Relaxed structures: Mn3Fe2Co2

A uniaxial stress strained Mn3Fe2Co2 along [001]. Positive strain is tensile. Indices refer to the conventional cell of the ordered crystal (Fmmm). The atoms and the rest of the lattice relaxed, so that the only stress is the imposed one.

Mn3Fe2Co2 (Fmmm), spin-polarized, relaxed in PBEsol:
{"group": "Fmmm", "cell": {"a": 2.72, "b": 3.951, "c": 27.831}, "sites": [["Co", "8i", 0, 0, 0.3569], ["Fe", "8i", 0, 0, 0.0714], ["Mn", "4b", 0, 0, 0.5], ["Mn", "8i", 0, 0, 0.2154]]}

Mn3Fe2Co2 (Fmmm), +0.8% uniaxial strain along [001], spin-polarized, relaxed in r2SCAN:
{"group": "Fmmm", "cell": {"a": 2.966, "b": 4.187, "c": 28.948}, "sites": [["Co", "8i", 0, 0, 0.36], ["Fe", "8i", 0, 0, 0.074], ["Mn", "4b", 0, 0, 0.5], ["Mn", "8i", 0, 0, 0.2101]]}

Mn3Fe2Co2 (Fmmm), +0.8% uniaxial strain along [001], spin-polarized, relaxed in PBEsol:
{"group": "Fmmm", "cell": {"a": 2.707, "b": 3.953, "c": 28.053}, "sites": [["Co", "8i", 0, 0, 0.3569], ["Fe", "8i", 0, 0, 0.0713], ["Mn", "4b", 0, 0, 0.5], ["Mn", "8i", 0, 0, 0.2154]]}

Mn3Fe2Co2 (Fmmm), +1.6% uniaxial strain along [001], spin-polarized, relaxed in r2SCAN:
{"group": "Fmmm", "cell": {"a": 2.952, "b": 4.191, "c": 29.178}, "sites": [["Co", "8i", 0, 0, 0.36], ["Fe", "8i", 0, 0, 0.074], ["Mn", "4b", 0, 0, 0.5], ["Mn", "8i", 0, 0, 0.2101]]}

Mn3Fe2Co2 (Fmmm), +1.6% uniaxial strain along [001], spin-polarized, relaxed in PBEsol:
{"group": "Fmmm", "cell": {"a": 2.694, "b": 3.955, "c": 28.276}, "sites": [["Co", "8i", 0, 0, 0.3569], ["Fe", "8i", 0, 0, 0.0713], ["Mn", "4b", 0, 0, 0.5], ["Mn", "8i", 0, 0, 0.2154]]}

Mn3Fe2Co2 (Fmmm), +2.4% uniaxial strain along [001], spin-polarized, relaxed in r2SCAN:
{"group": "Fmmm", "cell": {"a": 2.939, "b": 4.195, "c": 29.407}, "sites": [["Co", "8i", 0, 0, 0.36], ["Fe", "8i", 0, 0, 0.074], ["Mn", "4b", 0, 0, 0.5], ["Mn", "8i", 0, 0, 0.21]]}

Mn3Fe2Co2 (Fmmm), +2.4% uniaxial strain along [001], spin-polarized, relaxed in PBEsol:
{"group": "Fmmm", "cell": {"a": 2.683, "b": 3.956, "c": 28.499}, "sites": [["Co", "8i", 0, 0, 0.3569], ["Fe", "8i", 0, 0, 0.0713], ["Mn", "4b", 0, 0, 0.5], ["Mn", "8i", 0, 0, 0.2154]]}

Mn3Fe2Co2 (Fmmm), +2.4% uniaxial strain along [001], other dimensions held, spin-polarized, relaxed in r2SCAN:
{"group": "Fmmm", "cell": {"a": 2.981, "b": 4.182, "c": 29.407}, "sites": [["Co", "8i", 0, 0, 0.3601], ["Fe", "8i", 0, 0, 0.074], ["Mn", "4b", 0, 0, 0.5], ["Mn", "8i", 0, 0, 0.21]]}

Mn3Fe2Co2 (Fmmm), +2.4% uniaxial strain along [001], other dimensions held, spin-polarized, relaxed in PBEsol:
{"group": "Fmmm", "cell": {"a": 2.72, "b": 3.95, "c": 28.499}, "sites": [["Co", "8i", 0, 0, 0.3569], ["Fe", "8i", 0, 0, 0.0714], ["Mn", "4b", 0, 0, 0.5], ["Mn", "8i", 0, 0, 0.2154]]}
